Relaxed structures: LaNi2As2

Films of LaNi2As2 with (101) faces were cut to different thicknesses. Each has the bulk's composition, and bare surfaces. The in-plane lattice was held at the bulk's, and all atoms relaxed.

LaNi2As2 (I4/mmm), relaxed in r2SCAN (VASP):
{"group": "I4/mmm", "cell": {"a": 4.122, "c": 10.154}, "sites": [["As", "4e", 0, 0, 0.3632], ["La", "2a", 0, 0, 0], ["Ni", "4d", 0, 0.5, 0.25]]}

The (101) surface of LaNi2As2 (I4/mmm), 3.8 Å film, relaxed in r2SCAN (VASP):
5
Lattice="4.1146 0 0 -2.0573 5.5057 0 0 0 15.7754" pbc="T T F"
As 2.057 0.331 6.485
Ni 0 1.117 7.162
La 2.057 3.903 7.888
Ni 2.057 1.185 8.614
As 0 1.97 9.29

The (101) surface of LaNi2As2 (I4/mmm), 3.8 Å film, relaxed in PBEsol (VASP):
5
Lattice="4.0979 0 0 -2.0489 5.3869 0 0 0 15.7754" pbc="T T F"
As 2.049 0.34 6.467
Ni 0 1.135 7.152
La 2.049 3.819 7.888
Ni 2.049 1.117 8.623
As 0 1.911 9.309

The (101) surface of LaNi2As2 (I4/mmm), 7.6 Å film, relaxed in r2SCAN (VASP):
10
Lattice="4.1146 0 0 -2.0573 5.5057 0 0 0 19.5702" pbc="T T F"
As 2.057 0.508 6.491
Ni 0 1.227 7.226
La 2.057 3.801 7.671
Ni 2.057 0.909 8.811
As 0 1.815 9.438
As 0 4.389 10.132
Ni 2.057 5.295 10.759
La 2.057 2.403 11.9
Ni 0 4.977 12.344
As 0 0.19 13.079

The (101) surface of LaNi2As2 (I4/mmm), 7.6 Å film, relaxed in PBEsol (VASP):
10
Lattice="4.0979 0 0 -2.0489 5.3869 0 0 0 19.5702" pbc="T T F"
As 2.049 0.522 6.479
Ni 0 1.252 7.214
La 2.049 3.744 7.702
Ni 2.049 0.88 8.801
As 0 1.781 9.441
As 0 4.29 10.129
Ni 2.049 5.19 10.769
La 2.049 2.326 11.868
Ni 0 4.819 12.356
As 0 0.161 13.091

The (101) surface of LaNi2As2 (I4/mmm), 11.4 Å film, relaxed in r2SCAN (VASP):
15
Lattice="4.1146 0 0 -2.0573 5.5057 0 0 0 23.3651" pbc="T T F"
As 2.057 0.427 6.451
Ni 0 1.162 7.138
La 2.057 3.765 7.701
Ni 2.057 0.732 8.792
As 0 1.768 9.316
As 0 4.378 10.246
Ni 2.057 5.385 10.778
La 2.057 2.301 11.683
Ni 0 4.723 12.587
As 0 0.225 13.119
As 0 2.835 14.049
Ni 2.057 3.87 14.573
La 2.057 0.837 15.664
Ni 0 3.441 16.227
As 2.057 4.176 16.914

The (101) surface of LaNi2As2 (I4/mmm), 11.4 Å film, relaxed in PBEsol (VASP):
15
Lattice="4.0979 0 0 -2.0489 5.3869 0 0 0 23.3651" pbc="T T F"
As 2.049 0.463 6.464
Ni 0 1.21 7.154
La 2.049 3.717 7.733
Ni 2.049 0.745 8.798
As 0 1.76 9.352
As 0 4.277 10.235
Ni 2.049 5.263 10.796
La 2.049 2.252 11.683
Ni 0 4.627 12.569
As 0 0.226 13.13
As 0 2.743 14.013
Ni 2.049 3.758 14.567
La 2.049 0.786 15.632
Ni 0 3.293 16.211
As 2.049 4.04 16.901
